Relaxed structures: Y2ScZn

In Y2ScZn, every Zn atom was replaced by Mg, Cu or Ag. Each began in the structure of Y2ScZn, and the atoms and the lattice relaxed within its symmetry.

Y2ScZn (P4mm), relaxed in LDA (VASP):
{"group": "P4mm", "cell": {"a": 3.381, "c": 8.211}, "sites": [["Sc", "1a", 0, 0, 0.5971], ["Y", "1a", 0, 0, 0.0015], ["Y", "1b", 0.5, 0.5, 0.3141], ["Zn", "1b", 0.5, 0.5, 0.7725]]}

Y2ScZn (P4mm), relaxed in OFR2 (VASP):
{"group": "P4mm", "cell": {"a": 3.439, "c": 8.494}, "sites": [["Sc", "1a", 0, 0, 0.6009], ["Y", "1a", 0, 0, 0.9973], ["Y", "1b", 0.5, 0.5, 0.314], ["Zn", "1b", 0.5, 0.5, 0.773]]}

Y2ScZn (P4mm), relaxed in r2SCAN+SOC (our DFT code):
{"group": "P4mm", "cell": {"a": 3.467, "c": 8.64}, "sites": [["Sc", "1a", 0, 0, 0.6031], ["Y", "1a", 0, 0, 0.9949], ["Y", "1b", 0.5, 0.5, 0.3151], ["Zn", "1b", 0.5, 0.5, 0.772]]}

Y2ScZn (P4mm), relaxed in HSEsol (our DFT code):
{"group": "P4mm", "cell": {"a": 3.444, "c": 8.611}, "sites": [["Sc", "1a", 0, 0, 0.6038], ["Y", "1a", 0, 0, 0.9948], ["Y", "1b", 0.5, 0.5, 0.3145], ["Zn", "1b", 0.5, 0.5, 0.772]]}

Y2ScMg (P4mm), relaxed in PBEsol (our DFT code):
{"group": "P4mm", "cell": {"a": 3.495, "c": 8.821}, "sites": [["Mg", "1b", 0.5, 0.5, 0.78], ["Sc", "1a", 0, 0, 0.5658], ["Y", "1a", 0, 0, 0.0282], ["Y", "1b", 0.5, 0.5, 0.311]]}

Y2ScMg (P4mm), relaxed in LDA (VASP):
{"group": "P4mm", "cell": {"a": 3.419, "c": 8.805}, "sites": [["Mg", "1b", 0.5, 0.5, 0.7804], ["Sc", "1a", 0, 0, 0.5625], ["Y", "1a", 0, 0, 0.0315], ["Y", "1b", 0.5, 0.5, 0.3107]]}

Y2ScMg (P4mm), relaxed in r2SCAN+SOC (our DFT code):
{"group": "P4mm", "cell": {"a": 3.614, "c": 8.734}, "sites": [["Mg", "1b", 0.5, 0.5, 0.7763], ["Sc", "1a", 0, 0, 0.5763], ["Y", "1a", 0, 0, 0.0173], ["Y", "1b", 0.5, 0.5, 0.3151]]}

Y2ScMg (P4mm), relaxed in HSEsol (our DFT code):
{"group": "P4mm", "cell": {"a": 3.584, "c": 8.684}, "sites": [["Mg", "1b", 0.5, 0.5, 0.7755], ["Sc", "1a", 0, 0, 0.5776], ["Y", "1a", 0, 0, 0.0153], ["Y", "1b", 0.5, 0.5, 0.3167]]}

Y2ScMg (P4mm), relaxed in HSE06 (our DFT code):
{"group": "P4mm", "cell": {"a": 3.621, "c": 8.768}, "sites": [["Mg", "1b", 0.5, 0.5, 0.7751], ["Sc", "1a", 0, 0, 0.5792], ["Y", "1a", 0, 0, 0.0136], ["Y", "1b", 0.5, 0.5, 0.3172]]}

Y2ScCu (P4mm), relaxed in PBEsol (our DFT code):
{"group": "P4mm", "cell": {"a": 3.352, "c": 8.435}, "sites": [["Cu", "1b", 0.5, 0.5, 0.7709], ["Sc", "1a", 0, 0, 0.6066], ["Y", "1a", 0, 0, 0.9932], ["Y", "1b", 0.5, 0.5, 0.3144]]}

Y2ScCu (P4mm), relaxed in LDA (VASP):
{"group": "P4mm", "cell": {"a": 3.315, "c": 8.245}, "sites": [["Cu", "1b", 0.5, 0.5, 0.7709], ["Sc", "1a", 0, 0, 0.6058], ["Y", "1a", 0, 0, 0.9939], ["Y", "1b", 0.5, 0.5, 0.3145]]}

Y2ScCu (P4mm), relaxed in r2SCAN+SOC (our DFT code):
{"group": "P4mm", "cell": {"a": 3.38, "c": 8.756}, "sites": [["Cu", "1b", 0.5, 0.5, 0.7703], ["Sc", "1a", 0, 0, 0.6117], ["Y", "1a", 0, 0, 0.9877], ["Y", "1b", 0.5, 0.5, 0.3153]]}

Y2ScCu (P4mm), relaxed in HSEsol (our DFT code):
{"group": "P4mm", "cell": {"a": 3.364, "c": 8.743}, "sites": [["Cu", "1b", 0.5, 0.5, 0.7701], ["Sc", "1a", 0, 0, 0.6136], ["Y", "1a", 0, 0, 0.9867], ["Y", "1b", 0.5, 0.5, 0.3147]]}

Y2ScCu (P4mm), relaxed in HSE06 (our DFT code):
{"group": "P4mm", "cell": {"a": 3.407, "c": 8.829}, "sites": [["Cu", "1b", 0.5, 0.5, 0.7704], ["Sc", "1a", 0, 0, 0.6132], ["Y", "1a", 0, 0, 0.9869], ["Y", "1b", 0.5, 0.5, 0.3146]]}

Y2ScAg (P4mm), relaxed in PBEsol (our DFT code):
{"group": "P4mm", "cell": {"a": 3.446, "c": 8.517}, "sites": [["Ag", "1b", 0.5, 0.5, 0.7726], ["Sc", "1a", 0, 0, 0.591], ["Y", "1a", 0, 0, 0.0077], ["Y", "1b", 0.5, 0.5, 0.3139]]}

Y2ScAg (P4mm), relaxed in LDA (VASP):
{"group": "P4mm", "cell": {"a": 3.427, "c": 8.221}, "sites": [["Ag", "1b", 0.5, 0.5, 0.7727], ["Sc", "1a", 0, 0, 0.5897], ["Y", "1a", 0, 0, 0.0087], ["Y", "1b", 0.5, 0.5, 0.314]]}

Y2ScAg (P4mm), relaxed in OFR2 (VASP):
{"group": "P4mm", "cell": {"a": 3.455, "c": 8.662}, "sites": [["Ag", "1b", 0.5, 0.5, 0.7731], ["Sc", "1a", 0, 0, 0.5936], ["Y", "1a", 0, 0, 0.0046], ["Y", "1b", 0.5, 0.5, 0.3138]]}

Y2ScAg (P4mm), relaxed in r2SCAN+SOC (our DFT code):
{"group": "P4mm", "cell": {"a": 3.481, "c": 8.819}, "sites": [["Ag", "1b", 0.5, 0.5, 0.7717], ["Sc", "1a", 0, 0, 0.5964], ["Y", "1a", 0, 0, 0.0021], ["Y", "1b", 0.5, 0.5, 0.3149]]}

Y2ScAg (P4mm), relaxed in HSEsol (our DFT code):
{"group": "P4mm", "cell": {"a": 3.435, "c": 8.898}, "sites": [["Ag", "1b", 0.5, 0.5, 0.7715], ["Sc", "1a", 0, 0, 0.5984], ["Y", "1a", 0, 0, 0.0018], ["Y", "1b", 0.5, 0.5, 0.3135]]}

Y2ScAg (P4mm), relaxed in HSE06 (our DFT code):
{"group": "P4mm", "cell": {"a": 3.483, "c": 8.991}, "sites": [["Ag", "1b", 0.5, 0.5, 0.7717], ["Sc", "1a", 0, 0, 0.5991], ["Y", "1a", 0, 0, 0.0007], ["Y", "1b", 0.5, 0.5, 0.3135]]}

Y2ScAg (P4mm), held on the lattice of Y2ScZn, relaxed in r2SCAN (our DFT code):
{"group": "P4mm", "cell": {"a": 3.467, "c": 8.639}, "sites": [["Ag", "1b", 0.5, 0.5, 0.7714], ["Sc", "1a", 0, 0, 0.5943], ["Y", "1a", 0, 0, 0.0043], ["Y", "1b", 0.5, 0.5, 0.3151]]}

Y2ScAg (P4mm), held on the lattice of Y2ScZn, relaxed in PBEsol (our DFT code):
{"group": "P4mm", "cell": {"a": 3.426, "c": 8.367}, "sites": [["Ag", "1b", 0.5, 0.5, 0.7732], ["Sc", "1a", 0, 0, 0.5894], ["Y", "1a", 0, 0, 0.0089], ["Y", "1b", 0.5, 0.5, 0.3136]]}

Y2ScAg (P4mm), held on the lattice of Y2ScZn, relaxed in LDA (VASP):
{"group": "P4mm", "cell": {"a": 3.381, "c": 8.211}, "sites": [["Ag", "1b", 0.5, 0.5, 0.7734], ["Sc", "1a", 0, 0, 0.5876], ["Y", "1a", 0, 0, 0.0106], ["Y", "1b", 0.5, 0.5, 0.3135]]}

Y2ScAg (P4mm), held on the lattice of Y2ScZn, relaxed in r2SCAN+SOC (our DFT code):
{"group": "P4mm", "cell": {"a": 3.467, "c": 8.64}, "sites": [["Ag", "1b", 0.5, 0.5, 0.7714], ["Sc", "1a", 0, 0, 0.5946], ["Y", "1a", 0, 0, 0.004], ["Y", "1b", 0.5, 0.5, 0.3151]]}

Y2ScAg (P4mm), held on the lattice of Y2ScZn, relaxed in HSEsol (our DFT code):
{"group": "P4mm", "cell": {"a": 3.444, "c": 8.61}, "sites": [["Ag", "1b", 0.5, 0.5, 0.7707], ["Sc", "1a", 0, 0, 0.5948], ["Y", "1a", 0, 0, 0.0051], ["Y", "1b", 0.5, 0.5, 0.3144]]}

Y2ScAg (P4mm), held on the lattice of Y2ScZn, relaxed in HSE06 (our DFT code):
{"group": "P4mm", "cell": {"a": 3.486, "c": 8.705}, "sites": [["Ag", "1b", 0.5, 0.5, 0.7709], ["Sc", "1a", 0, 0, 0.596], ["Y", "1a", 0, 0, 0.0039], ["Y", "1b", 0.5, 0.5, 0.3144]]}
